Relaxed structures: MoS2

Sheets with different numbers of (0001) layers were taken from layered MoS2, stacked as in the bulk. Each sheet stands free in vacuum, and its atoms and in-plane lattice relaxed.

MoS2 (R3m), relaxed in rVV10 (Quantum ESPRESSO):
{"group": "R3m", "cell": {"a": 3.217, "c": 18.482}, "sites": [["Mo", "3a", 0, 0, 0.9993], ["S", "3a", 0, 0, 0.5807], ["S", "3a", 0, 0, 0.7512]]}

A sheet of MoS2 (R3m), 1 layer, relaxed in rVV10 (Quantum ESPRESSO):
3
Lattice="3.2114 0 0 -1.6057 2.7811 0 0 0 16.1495" pbc="T T F"
S 1.606 0.927 6.497
Mo 0 1.854 8.075
S 1.606 0.927 9.653

A sheet of MoS2 (R3m), 2 layers, relaxed in rVV10 (Quantum ESPRESSO):
6
Lattice="3.2137 0 0 -1.6068 2.7831 0 0 0 22.3244" pbc="T T F"
S 1.607 0.928 6.491
Mo 0 1.855 8.069
S 1.607 0.928 9.645
S 0 0 12.679
Mo 1.607 0.928 14.257
S 0 0 15.833

A sheet of MoS2 (R3m), 3 layers, relaxed in rVV10 (Quantum ESPRESSO):
9
Lattice="3.2151 0 0 -1.6075 2.7843 0 0 0 28.4993" pbc="T T F"
S 1.608 0.928 6.498
Mo 0 1.856 8.075
S 1.608 0.928 9.651
S 0 0 12.674
Mo 1.608 0.928 14.251
S 0 0 15.826
S 0 1.856 18.848
Mo 0 0 20.425
S 0 1.856 22.001

A sheet of MoS2 (R3m), 4 layers, relaxed in rVV10 (Quantum ESPRESSO):
12
Lattice="3.2152 0 0 -1.6076 2.7844 0 0 0 34.6742" pbc="T T F"
S 1.608 0.928 6.506
Mo 0 1.856 8.083
S 1.608 0.928 9.659
S 0 0 12.686
Mo 1.608 0.928 14.263
S 0 0 15.837
S 0 1.856 18.837
Mo 0 0 20.413
S 0 1.856 21.988
S 1.608 0.928 25.015
Mo 0 1.856 26.592
S 1.608 0.928 28.168
